Crystal record: Ca2Pt2In3Sn (Cm)

The starting structure is a calculated one from the Open Quantum Materials Database.

Method
We optimised the atoms and lattice with plane-wave r2SCAN in our DFT code, keeping the symmetry. For comparison we relaxed it with PBEsol (our DFT code), the machine-learned potential PET-OMAD-S and the hybrid HSE06 (our DFT code).

Computing times, on virtual CPUs of a shared AMD EPYC server
Method | k-points | One run
r2SCAN (our DFT code) | 10×10×5 | 2.2 min on 2 CPUs
r2SCAN (VASP) | 10×10×5 | not given
PBEsol (our DFT code) | 10×10×5 | 2.7 min on 1 CPU
r2SCAN+SOC (our DFT code) | 10×10×5 | 4 min on 4 CPUs
mBEEF (VASP) | 10×10×5 | not given
HSE06 (our DFT code) | 10×10×5 | 77 s on 16 CPUs
HSE12s (our DFT code) | 10×10×5 | 4 min on 16 CPUs
PET-OMAD-S | n/a | under 1 s on 1 CPU
One run is the wall time to compute the 8-atom cell from scratch, at fixed geometry with those k-points, plus any analysis of its bands, orbitals and charges, which differs between methods.

HSE06 tends to make a metal's bands too wide and its moments too large, so a GGA is often nearer to measurement. The density of states is a broadened average over interpolated bands, and can be 20% or more from the value at the Fermi level itself.

Structure
The crystal is monoclinic (Cm). Its primitive cell in POSCAR format:
Ca2Pt2In3Sn
1.0
-5.3283 -2.2184 0.0071
-5.3283 2.2184 0.0071
0.038 0 -7.6599
Ca In Sn Pt
2 3 1 2
Direct
0.9992 0.9992 0.0002
0.1374 0.1374 0.4995
0.424 0.424 0.2983
0.4288 0.4288 0.6974
0.7111 0.7111 0.1998
0.7122 0.7122 0.7999
0.2811 0.2811 0.9941
0.8545 0.8545 0.5028

Stability
At 0 K, PBEsol finds no imaginary vibration at the zone centre.

Properties
Method | Formation energy (eV/atom) | Bulk modulus (GPa) | Density of states within 0.4 eV of E_F (states/eV per atom) | Shear modulus (GPa)
r2SCAN | −0.824 | n/a | 0.34 | n/a
PBEsol | −0.747 | 79 | 0.37 | 37
PET-OMAD-S | −0.740 | 73 | n/a | 34
HSE06 | −0.821 | n/a | 0.30 | n/a